Relaxed structures: WV2S6

In WV2S6, every V atom was replaced by Ti or Sn. Each began in the structure of WV2S6, and the atoms and the lattice relaxed within its symmetry.

WV2S6 (C2/m), relaxed in rev-vdW-DF2 (VASP):
{"group": "C2/m", "cell": {"a": 15.044, "b": 3.172, "c": 7.057, "beta": 110.7}, "sites": [["S", "4i", 0.0051, 0.5, 0.7437], ["S", "4i", 0.1714, 0, 0.0802], ["S", "4i", 0.1725, 0, 0.5639], ["V", "4i", 0.1529, 0.5, 0.3026], ["W", "2a", 0, 0, 0]]}

WTi2S6 (C2/m), unstable to distortion according to a learned potential, relaxed in rev-vdW-DF2 (VASP):
{"group": "C2/m", "cell": {"a": 15.165, "b": 3.306, "c": 7.13, "beta": 108.47}, "sites": [["S", "4i", 0.0026, 0.5, 0.752], ["S", "4i", 0.1661, 0, 0.5768], ["S", "4i", 0.1672, 0, 0.0841], ["Ti", "4i", 0.1654, 0.5, 0.331], ["W", "2a", 0, 0, 0]]}

WSn2S6 (C2/m), unstable to distortion according to a learned potential, relaxed in rev-vdW-DF2 (VASP):
{"group": "C2/m", "cell": {"a": 16.093, "b": 3.533, "c": 7.204, "beta": 100.73}, "sites": [["S", "4i", 0.0007, 0.5, 0.7613], ["S", "4i", 0.1504, 0, 0.0667], ["S", "4i", 0.1696, 0, 0.6011], ["Sn", "4i", 0.165, 0.5, 0.3425], ["W", "2a", 0, 0, 0]]}

WSn2S6 (C2/m), held on the lattice of WV2S6, relaxed in r2SCAN+rVV10 (VASP):
{"group": "C2/m", "cell": {"a": 15.133, "b": 3.194, "c": 7.079, "beta": 110.69}, "sites": [["S", "4i", 0.0055, 0.5, 0.7524], ["S", "4i", 0.161, 0, 0.5922], ["S", "4i", 0.1664, 0, 0.0662], ["Sn", "4i", 0.1661, 0.5, 0.3306], ["W", "2a", 0, 0, 0]]}

WSn2S6 (C2/m), held on the lattice of WV2S6, relaxed in rev-vdW-DF2 (VASP):
{"group": "C2/m", "cell": {"a": 15.051, "b": 3.172, "c": 7.06, "beta": 110.76}, "sites": [["S", "4i", 0.008, 0.5, 0.7502], ["S", "4i", 0.1587, 0, 0.5956], ["S", "4i", 0.168, 0, 0.0613], ["Sn", "4i", 0.1658, 0.5, 0.3296], ["W", "2a", 0, 0, 0]]}
